Relaxed structures: CoAg4Cu3

The amount of Pd in CoAg4Cu3 was varied, by putting it in place of one Ag atom (next to 9 Ag and 3 Cu) in cells of 32 and 8 atoms. In each cell the atoms and the lattice relaxed.

Pd substituting for Ag (next to 9 Ag and 3 Cu) in CoAg4Cu3 (P3m1), 6.25% Pd, spin-polarized, relaxed in PBEsol (VASP):
{"group": "P3m1", "cell": {"a": 5.45, "c": 17.44}, "sites": [["Ag", "1a", 0, 0, 0.2431], ["Ag", "1b", "1/3", "2/3", 0.887], ["Ag", "1c", "2/3", "1/3", 0.6375], ["Ag", "3d", 0.1659, 0.3317, 0.6293], ["Ag", "3d", 0.3339, 0.167, 0.8802], ["Ag", "3d", 0.5, 0.0001, 0.2438], ["Ag", "3d", 0.5004, 0.0009, 0.4927], ["Co", "1a", 0, 0, 0.7552], ["Co", "3d", 0.0276, 0.5138, 0.7568], ["Cu", "1a", 0, 0, 0.0068], ["Cu", "1b", "1/3", "2/3", 0.3683], ["Cu", "1c", "2/3", "1/3", 0.1187], ["Cu", "3d", 0.1666, 0.3332, 0.1177], ["Cu", "3d", 0.3286, 0.1643, 0.369], ["Cu", "3d", 0.5024, 0.0049, 0.0081], ["Pd", "1a", 0, 0, 0.4903]]}

Pd substituting for Ag (next to 9 Ag and 3 Cu) in CoAg4Cu3 (P3m1), 25% Pd, spin-polarized, relaxed in PBEsol (VASP):
8
Lattice="2.7041 0 0 -1.3521 2.3418 0 0 0 17.4296" pbc="T T T"
Cu 0 0 0.128
Cu 0 1.561 2.076
Ag 0 0 4.293
Cu 1.352 0.781 6.49
Pd 0 0 8.575
Ag 0 1.561 10.946
Co 0 0 13.145
Ag 1.352 0.781 15.349
